Relaxed structures: In3GaS4

Biaxial strain was applied to In3GaS4 in the (100) plane. Positive strain is tensile. Indices refer to the conventional cell of the ordered crystal (Cm). The atoms and the rest of the lattice relaxed, so that the only stress is the imposed one.

In3GaS4 (Cm), -2% biaxial strain in the (100) plane, relaxed in r2SCAN+D3(BJ) (VASP):
{"group": "Cm", "cell": {"a": 16.441, "b": 3.715, "c": 6.465, "beta": 97.66}, "sites": [["Ga", "2a", 0.4123, 0, 0.4679], ["In", "2a", 0.0744, 0.5, 0.525], ["In", "2a", 0.0873, 0, 0.0286], ["In", "2a", 0.4178, 0.5, 0.9752], ["S", "2a", 0.1555, 0, 0.3935], ["S", "2a", 0.1599, 0.5, 0.8773], ["S", "2a", 0.3436, 0, 0.1304], ["S", "2a", 0.3491, 0.5, 0.6021]]}

In3GaS4 (Cm), -2% biaxial strain in the (100) plane, relaxed in rev-vdW-DF2 (VASP):
{"group": "Cm", "cell": {"a": 16.429, "b": 3.74, "c": 6.507, "beta": 97.69}, "sites": [["Ga", "2a", 0.4116, 0, 0.4679], ["In", "2a", 0.0748, 0.5, 0.5249], ["In", "2a", 0.0881, 0, 0.0289], ["In", "2a", 0.4175, 0.5, 0.9751], ["S", "2a", 0.1574, 0, 0.3944], ["S", "2a", 0.1618, 0.5, 0.8773], ["S", "2a", 0.3418, 0, 0.1298], ["S", "2a", 0.3471, 0.5, 0.6018]]}

In3GaS4 (Cm), -1% biaxial strain in the (100) plane, relaxed in r2SCAN+D3(BJ) (VASP):
{"group": "Cm", "cell": {"a": 16.344, "b": 3.753, "c": 6.531, "beta": 97.81}, "sites": [["Ga", "2a", 0.4122, 0, 0.4679], ["In", "2a", 0.0752, 0.5, 0.5251], ["In", "2a", 0.0876, 0, 0.0288], ["In", "2a", 0.4169, 0.5, 0.9749], ["S", "2a", 0.1553, 0, 0.3929], ["S", "2a", 0.1595, 0.5, 0.8778], ["S", "2a", 0.3438, 0, 0.1312], ["S", "2a", 0.3495, 0.5, 0.6016]]}

In3GaS4 (Cm), -1% biaxial strain in the (100) plane, relaxed in rev-vdW-DF2 (VASP):
{"group": "Cm", "cell": {"a": 16.332, "b": 3.778, "c": 6.573, "beta": 97.83}, "sites": [["Ga", "2a", 0.4115, 0, 0.468], ["In", "2a", 0.0757, 0.5, 0.5249], ["In", "2a", 0.0883, 0, 0.029], ["In", "2a", 0.4165, 0.5, 0.9748], ["S", "2a", 0.1573, 0, 0.3936], ["S", "2a", 0.1613, 0.5, 0.8778], ["S", "2a", 0.342, 0, 0.1306], ["S", "2a", 0.3474, 0.5, 0.6012]]}

In3GaS4 (Cm), +1% biaxial strain in the (100) plane, relaxed in r2SCAN+D3(BJ) (VASP):
{"group": "Cm", "cell": {"a": 16.137, "b": 3.829, "c": 6.662, "beta": 98.05}, "sites": [["Ga", "2a", 0.4121, 0, 0.4682], ["In", "2a", 0.0771, 0.5, 0.5253], ["In", "2a", 0.0882, 0, 0.0288], ["In", "2a", 0.4148, 0.5, 0.9742], ["S", "2a", 0.1549, 0, 0.3913], ["S", "2a", 0.1587, 0.5, 0.8785], ["S", "2a", 0.3443, 0, 0.1329], ["S", "2a", 0.3502, 0.5, 0.6008]]}

In3GaS4 (Cm), +1% biaxial strain in the (100) plane, relaxed in rev-vdW-DF2 (VASP):
{"group": "Cm", "cell": {"a": 16.126, "b": 3.855, "c": 6.706, "beta": 98.13}, "sites": [["Ga", "2a", 0.4112, 0, 0.4676], ["In", "2a", 0.0775, 0.5, 0.5255], ["In", "2a", 0.0891, 0, 0.0296], ["In", "2a", 0.4145, 0.5, 0.9739], ["S", "2a", 0.1569, 0, 0.3927], ["S", "2a", 0.1606, 0.5, 0.8791], ["S", "2a", 0.3423, 0, 0.1316], ["S", "2a", 0.348, 0.5, 0.6]]}

In3GaS4 (Cm), +2% biaxial strain in the (100) plane, relaxed in r2SCAN+D3(BJ) (VASP):
{"group": "Cm", "cell": {"a": 16.015, "b": 3.867, "c": 6.728, "beta": 98.21}, "sites": [["Ga", "2a", 0.4115, 0, 0.468], ["In", "2a", 0.0779, 0.5, 0.5257], ["In", "2a", 0.0888, 0, 0.0291], ["In", "2a", 0.4139, 0.5, 0.9737], ["S", "2a", 0.1547, 0, 0.391], ["S", "2a", 0.1585, 0.5, 0.8789], ["S", "2a", 0.3445, 0, 0.1331], ["S", "2a", 0.3502, 0.5, 0.6004]]}

In3GaS4 (Cm), +2% biaxial strain in the (100) plane, relaxed in rev-vdW-DF2 (VASP):
{"group": "Cm", "cell": {"a": 16.008, "b": 3.893, "c": 6.772, "beta": 98.29}, "sites": [["Ga", "2a", 0.4109, 0, 0.4674], ["In", "2a", 0.0784, 0.5, 0.526], ["In", "2a", 0.0895, 0, 0.0299], ["In", "2a", 0.4134, 0.5, 0.9732], ["S", "2a", 0.1567, 0, 0.3924], ["S", "2a", 0.1604, 0.5, 0.8797], ["S", "2a", 0.3425, 0, 0.132], ["S", "2a", 0.3481, 0.5, 0.5994]]}

In3GaS4 (Cm), +2% biaxial strain in the (100) plane, other dimensions held, relaxed in r2SCAN+D3(BJ) (VASP):
{"group": "Cm", "cell": {"a": 16.246, "b": 3.867, "c": 6.728, "beta": 98.07}, "sites": [["Ga", "2a", 0.4126, 0, 0.4682], ["In", "2a", 0.077, 0.5, 0.5253], ["In", "2a", 0.0877, 0, 0.0288], ["In", "2a", 0.415, 0.5, 0.9743], ["S", "2a", 0.153, 0, 0.3903], ["S", "2a", 0.1567, 0.5, 0.8783], ["S", "2a", 0.3461, 0, 0.1337], ["S", "2a", 0.352, 0.5, 0.6012]]}

In3GaS4 (Cm), +2% biaxial strain in the (100) plane, other dimensions held, relaxed in rev-vdW-DF2 (VASP):
{"group": "Cm", "cell": {"a": 16.235, "b": 3.893, "c": 6.772, "beta": 98.14}, "sites": [["Ga", "2a", 0.4119, 0, 0.4676], ["In", "2a", 0.0775, 0.5, 0.5255], ["In", "2a", 0.0885, 0, 0.0295], ["In", "2a", 0.4145, 0.5, 0.9738], ["S", "2a", 0.1551, 0, 0.3916], ["S", "2a", 0.1586, 0.5, 0.8791], ["S", "2a", 0.3441, 0, 0.1326], ["S", "2a", 0.3499, 0.5, 0.6003]]}
